Relaxed structures: Ag4Tl4S6TeSe

In Ag4Tl4S6TeSe, every Tl atom was replaced by Ga or In. Each began in the structure of Ag4Tl4S6TeSe, and the atoms and the lattice relaxed within its symmetry.

Ag4Ga4S6TeSe (P1), relaxed in r2SCAN (VASP):
16
Lattice="0.0262 6.3446 2.1001 -0.1582 3.6611 -5.7465 -8.2958 0.0262 -0.0828" pbc="T T T"
Ga -7.35 2.741 -4.293
Ga -5.296 5.933 -3.3
Ag -1.002 6.009 -3.344
S -7.186 4.643 -3.009
Se -3.294 4.722 -2.709
Ag -3.168 9.009 -2.329
S -5.416 7.811 -1.976
Ag -5.04 1.108 -1.583
S -0.965 7.922 -1.605
Ga -1.193 0.963 -1.501
Ag -7.232 3.796 -0.612
Ga -3.129 4.113 -0.375
S -1.271 2.78 -0.106
S -4.977 2.896 0.23
S -2.994 5.979 0.947
Te -7.31 6.022 1.055

Ag4Ga4S6TeSe (P1), relaxed in PBEsol (VASP):
16
Lattice="0.0265 6.37 2.0261 -0.14 3.721 -5.6811 -8.153 0.02 -0.0637" pbc="T T T"
Ga -7.215 2.777 -4.228
Ga -5.195 5.985 -3.281
Ag -0.968 6.068 -3.312
S -7.078 4.692 -2.962
Se -3.193 4.757 -2.722
Ag -3.12 9.079 -2.343
S -5.285 7.868 -1.956
S -0.971 7.973 -1.661
Ga -1.167 0.976 -1.482
Ag -4.938 1.118 -1.539
Ag -7.122 3.829 -0.625
Ga -3.063 4.14 -0.387
S -1.214 2.797 -0.088
S -4.92 2.914 0.186
S -2.956 6.012 0.928
Te -7.152 6.037 0.987

Ag4In4S6TeSe (P1), relaxed in PBEsol (VASP):
16
Lattice="0.0199 6.8201 2.0009 -0.0941 4.0722 -5.8885 -8.3592 0.0114 -0.0021" pbc="T T T"
In -7.375 3.031 -4.338
In -5.294 6.464 -3.42
Ag -0.961 6.556 -3.434
S -7.334 5.102 -2.958
Se -3.133 5.104 -2.953
Ag -3.189 9.789 -2.5
S -5.277 8.505 -1.98
S -1.083 8.548 -1.908
In -1.164 1.059 -1.508
Ag -5.023 1.198 -1.542
Ag -7.343 4.159 -0.632
In -3.138 4.452 -0.44
S -1.128 3.036 -0.001
S -5.164 3.091 0.065
Te -7.203 6.442 0.888
S -3.116 6.472 1.001

Ag4In4S6TeSe (P1), held on the lattice of Ag4Tl4S6TeSe, relaxed in r2SCAN (VASP):
16
Lattice="0.0333 7.0267 2.0241 -0.1006 4.216 -6.0269 -8.5321 0.0002 -0.0167" pbc="T T T"
In -7.516 3.126 -4.445
In -5.401 6.67 -3.522
Ag -0.989 6.756 -3.536
S -7.439 5.244 -3.082
Se -3.241 5.275 -3
Ag -3.237 10.097 -2.59
S -5.408 8.75 -2.088
S -1.047 8.829 -1.945
In -1.197 1.098 -1.554
Ag -5.154 1.224 -1.577
Ag -7.486 4.306 -0.649
In -3.199 4.586 -0.466
S -1.183 3.122 -0.063
S -5.223 3.189 0.083
Te -7.381 6.646 0.915
S -3.136 6.657 0.954

Ag4In4S6TeSe (P1), held on the lattice of Ag4Tl4S6TeSe, relaxed in PBEsol (VASP):
16
Lattice="0.029 6.9871 1.983 -0.0875 4.2085 -5.9609 -8.4203 0.0001 0.0001" pbc="T T T"
In -7.415 3.12 -4.374
In -5.329 6.647 -3.487
Ag -0.974 6.728 -3.506
S -7.372 5.238 -3.014
Se -3.164 5.246 -2.999
Ag -3.188 10.054 -2.571
S -5.299 8.723 -2.045
S -1.062 8.771 -1.969
Ag -5.075 1.21 -1.554
In -1.18 1.097 -1.53
Ag -7.383 4.297 -0.643
In -3.154 4.564 -0.462
S -1.127 3.119 -0.037
S -5.186 3.161 0.046
Te -7.261 6.604 0.885
S -3.123 6.629 0.967
